Relaxed structures: Ga3Al2N3P2

Films of Ga3Al2N3P2 with (11-20) faces were cut to different thicknesses. Each has the bulk's composition, and bare surfaces. Indices refer to the conventional cell of the ordered crystal (R3m). The in-plane lattice was held at the bulk's, and all atoms relaxed.

Ga3Al2N3P2 (R3m), relaxed in r2SCAN:
{"group": "R3m", "cell": {"a": 3.419, "c": 42.76}, "sites": [["Al", "3a", 0, 0, 0.409], ["Al", "3a", 0, 0, 0.996], ["Ga", "3a", 0, 0, 0.1925], ["Ga", "3a", 0, 0, 0.6048], ["Ga", "3a", 0, 0, 0.8001], ["N", "3a", 0, 0, 0.4531], ["N", "3a", 0, 0, 0.6507], ["N", "3a", 0, 0, 0.8456], ["P", "3a", 0, 0, 0.0508], ["P", "3a", 0, 0, 0.2474]]}

Ga3Al2N3P2 (R3m), relaxed in PBEsol:
{"group": "R3m", "cell": {"a": 3.408, "c": 42.892}, "sites": [["Al", "3a", 0, 0, 0.0043], ["Al", "3a", 0, 0, 0.5907], ["Ga", "3a", 0, 0, 0.1998], ["Ga", "3a", 0, 0, 0.3951], ["Ga", "3a", 0, 0, 0.8076], ["N", "3a", 0, 0, 0.1543], ["N", "3a", 0, 0, 0.3493], ["N", "3a", 0, 0, 0.5466], ["P", "3a", 0, 0, 0.7529], ["P", "3a", 0, 0, 0.9495]]}

The (11-20) surface of Ga3Al2N3P2 (R3m), 5.1 Å film, relaxed in r2SCAN:
30
Lattice="14.3873 -0.0128 0 -0.8075 5.8674 0 0 0 16.408" pbc="T T F"
P 1.78 3.165 6.024
P 10.19 4.246 6.017
Ga 11.692 0.477 6.562
Al 2.551 5.244 6.574
N 13.461 1.001 6.728
N 7.357 2.144 6.657
N 4.289 5.728 6.663
Ga 5.576 1.654 6.829
Al 13.992 2.743 6.825
Ga 7.981 3.902 6.794
Al 14.15 0.006 8.204
P 2.065 0.375 8.204
Ga 8.131 1.153 8.204
P 10.415 1.49 8.204
Al 2.718 2.584 8.204
N 4.613 2.796 8.204
Ga 11.129 3.671 8.204
N 13.151 3.867 8.204
Ga 5.088 4.755 8.204
N 7.071 5.017 8.204
Ga 5.576 1.654 9.579
Al 13.992 2.743 9.583
Ga 7.981 3.902 9.613
N 13.461 1.001 9.68
N 4.289 5.728 9.745
Ga 11.692 0.477 9.846
N 7.357 2.144 9.751
Al 2.551 5.244 9.834
P 1.78 3.165 10.384
P 10.19 4.246 10.391

The (11-20) surface of Ga3Al2N3P2 (R3m), 5.1 Å film, relaxed in PBEsol:
30
Lattice="14.4322 0.0002 0 -0.8047 5.8474 0 0 0 16.408" pbc="T T F"
P 1.797 3.142 6.016
P 10.23 4.227 6.018
Ga 11.722 0.486 6.568
N 7.384 2.138 6.643
Al 2.56 5.231 6.583
N 13.499 1.004 6.713
N 4.311 5.709 6.655
Ga 5.597 1.655 6.835
Al 14.048 2.746 6.833
Ga 8.019 3.894 6.803
Al 14.179 0.021 8.204
P 2.054 0.387 8.204
Ga 8.151 1.161 8.204
P 10.44 1.506 8.204
Al 2.726 2.598 8.204
N 4.631 2.796 8.204
Ga 11.171 3.687 8.204
N 13.194 3.873 8.204
Ga 5.106 4.748 8.204
N 7.096 5.013 8.204
Ga 5.597 1.655 9.573
Al 14.048 2.746 9.575
Ga 8.019 3.894 9.605
N 13.499 1.004 9.694
Ga 11.722 0.486 9.84
N 7.384 2.138 9.765
Al 2.56 5.231 9.825
N 4.311 5.709 9.753
P 1.797 3.142 10.392
P 10.23 4.227 10.39

The (11-20) surface of Ga3Al2N3P2 (R3m), 6.8 Å film, relaxed in r2SCAN:
40
Lattice="14.3873 -0.0128 0 -0.8075 5.8674 0 0 0 18.112" pbc="T T F"
P 1.795 3.165 5.91
P 10.137 4.266 5.869
Ga 11.701 0.42 6.607
Al 2.525 5.215 6.603
N 7.405 2.135 6.804
N 4.247 5.754 6.751
N 13.449 1.002 6.873
Al -0.298 2.728 6.947
Ga 8.024 3.905 6.908
Ga 5.624 1.649 6.978
Ga 11.178 3.608 7.925
Al 2.794 2.536 7.989
Ga 5.076 4.733 8.144
P 2.069 0.368 8.206
Ga 8.19 1.101 8.206
P 10.491 1.454 8.239
N 4.661 2.78 8.209
N 13.144 3.841 8.161
N 7.036 4.99 8.196
Al 13.338 5.823 8.229
N 7.44 2.056 9.916
Al 13.742 2.89 9.883
P 1.666 3.302 9.906
Ga 7.786 4.035 9.906
P 10.087 4.388 9.873
N 4.258 5.714 9.903
N 13.548 0.907 9.951
Ga 5.48 1.799 9.968
Al 2.391 5.47 10.123
Ga 11.581 0.675 10.187
Ga 5.22 4.583 11.134
Ga 8.427 0.972 11.204
N 13.046 3.936 11.239
Al -0.701 5.662 11.165
N 7.001 5.068 11.308
N 4.651 2.82 11.361
Al 2.928 2.281 11.509
Ga 11.297 3.354 11.505
P 2.199 0.231 12.202
P 10.541 1.332 12.243

The (11-20) surface of Ga3Al2N3P2 (R3m), 6.8 Å film, relaxed in PBEsol:
40
Lattice="14.4322 0.0002 0 -0.8047 5.8474 0 0 0 18.112" pbc="T T F"
P 1.82 3.143 5.897
P 10.168 4.253 5.858
Ga 11.731 0.425 6.619
Al 2.528 5.203 6.619
N 7.437 2.131 6.795
N 4.261 5.742 6.751
N 13.49 1.002 6.865
Ga 8.064 3.903 6.921
Ga 5.65 1.653 6.985
Al -0.267 2.707 6.967
Ga 11.22 3.607 7.908
Al 2.81 2.542 7.986
P 2.055 0.377 8.22
Ga 8.214 1.11 8.214
N 4.683 2.781 8.217
N 13.184 3.835 8.16
Ga 5.092 4.731 8.152
N 7.058 4.986 8.197
Al 13.365 5.809 8.239
P 10.523 1.457 8.259
N 7.46 2.062 9.915
Al 13.768 2.886 9.873
P 1.652 3.301 9.892
Ga 7.812 4.033 9.898
P 10.12 4.381 9.853
N 4.281 5.705 9.895
N 13.587 0.912 9.952
Ga 5.495 1.808 9.96
Al 2.407 5.465 10.126
Ga 11.622 0.683 10.204
Ga 5.248 4.576 11.127
Al -0.669 5.631 11.145
Ga 8.466 0.979 11.191
N 13.088 3.926 11.247
N 7.035 5.055 11.317
N 4.663 2.819 11.361
Al 2.93 2.279 11.493
Ga 11.329 3.349 11.493
P 2.223 0.219 12.215
P 10.571 1.33 12.254
